Relaxed structures: Zn2SSe

In Zn2SSe, every Zn atom was replaced by Cd or Hg. Each began in the structure of Zn2SSe, and the atoms and the lattice relaxed within its symmetry.

Zn2SSe (Pmm2), relaxed in r2SCAN:
{"group": "Pmm2", "cell": {"a": 3.91, "b": 3.91, "c": 16.565}, "sites": [["S", "1b", 0, 0.5, 0.256], ["S", "1c", 0.5, 0, 0.4137], ["S", "1c", 0.5, 0, 0.747], ["Se", "1b", 0, 0.5, 0.5803], ["Se", "1b", 0, 0.5, 0.9138], ["Se", "1c", 0.5, 0, 0.0893], ["Zn", "1a", 0, 0, 0.0015], ["Zn", "1a", 0, 0, 0.3348], ["Zn", "1a", 0, 0, 0.6679], ["Zn", "1d", 0.5, 0.5, 0.1771], ["Zn", "1d", 0.5, 0.5, 0.4926], ["Zn", "1d", 0.5, 0.5, 0.826]]}

Zn2SSe (Pmm2), relaxed in PBEsol:
{"group": "Pmm2", "cell": {"a": 3.887, "b": 3.887, "c": 16.47}, "sites": [["S", "1b", 0, 0.5, 0.2561], ["S", "1c", 0.5, 0, 0.4137], ["S", "1c", 0.5, 0, 0.7469], ["Se", "1b", 0, 0.5, 0.5802], ["Se", "1b", 0, 0.5, 0.9138], ["Se", "1c", 0.5, 0, 0.0893], ["Zn", "1a", 0, 0, 0.0016], ["Zn", "1a", 0, 0, 0.3349], ["Zn", "1a", 0, 0, 0.668], ["Zn", "1d", 0.5, 0.5, 0.1773], ["Zn", "1d", 0.5, 0.5, 0.4924], ["Zn", "1d", 0.5, 0.5, 0.8258]]}

Cd2SSe (Pmm2), relaxed in r2SCAN:
{"group": "Pmm2", "cell": {"a": 4.249, "b": 4.249, "c": 17.989}, "sites": [["Cd", "1a", 0, 0, 0.0015], ["Cd", "1a", 0, 0, 0.3348], ["Cd", "1a", 0, 0, 0.6677], ["Cd", "1d", 0.5, 0.5, 0.1766], ["Cd", "1d", 0.5, 0.5, 0.493], ["Cd", "1d", 0.5, 0.5, 0.8264], ["S", "1b", 0, 0.5, 0.2558], ["S", "1c", 0.5, 0, 0.4138], ["S", "1c", 0.5, 0, 0.7471], ["Se", "1b", 0, 0.5, 0.5804], ["Se", "1b", 0, 0.5, 0.9139], ["Se", "1c", 0.5, 0, 0.0891]]}

Cd2SSe (Pmm2), relaxed in PBEsol:
{"group": "Pmm2", "cell": {"a": 4.211, "b": 4.211, "c": 17.839}, "sites": [["Cd", "1a", 0, 0, 0.0015], ["Cd", "1a", 0, 0, 0.3348], ["Cd", "1a", 0, 0, 0.6678], ["Cd", "1d", 0.5, 0.5, 0.1767], ["Cd", "1d", 0.5, 0.5, 0.4929], ["Cd", "1d", 0.5, 0.5, 0.8263], ["S", "1b", 0, 0.5, 0.2558], ["S", "1c", 0.5, 0, 0.4138], ["S", "1c", 0.5, 0, 0.7471], ["Se", "1b", 0, 0.5, 0.5803], ["Se", "1b", 0, 0.5, 0.9139], ["Se", "1c", 0.5, 0, 0.0891]]}

Hg2SSe (Pmm2), relaxed in r2SCAN:
{"group": "Pmm2", "cell": {"a": 4.283, "b": 4.283, "c": 18.154}, "sites": [["Hg", "1a", 0, 0, 0.0015], ["Hg", "1a", 0, 0, 0.3348], ["Hg", "1a", 0, 0, 0.6677], ["Hg", "1d", 0.5, 0.5, 0.1768], ["Hg", "1d", 0.5, 0.5, 0.4929], ["Hg", "1d", 0.5, 0.5, 0.8263], ["S", "1b", 0, 0.5, 0.2558], ["S", "1c", 0.5, 0, 0.4137], ["S", "1c", 0.5, 0, 0.7471], ["Se", "1b", 0, 0.5, 0.5803], ["Se", "1b", 0, 0.5, 0.9139], ["Se", "1c", 0.5, 0, 0.0891]]}

Hg2SSe (Pmm2), relaxed in PBEsol:
{"group": "Pmm2", "cell": {"a": 4.246, "b": 4.246, "c": 18.007}, "sites": [["Hg", "1a", 0, 0, 0.0015], ["Hg", "1a", 0, 0, 0.3348], ["Hg", "1a", 0, 0, 0.6679], ["Hg", "1d", 0.5, 0.5, 0.1769], ["Hg", "1d", 0.5, 0.5, 0.4927], ["Hg", "1d", 0.5, 0.5, 0.8262], ["S", "1b", 0, 0.5, 0.2558], ["S", "1c", 0.5, 0, 0.4138], ["S", "1c", 0.5, 0, 0.7471], ["Se", "1b", 0, 0.5, 0.5803], ["Se", "1b", 0, 0.5, 0.9139], ["Se", "1c", 0.5, 0, 0.0891]]}
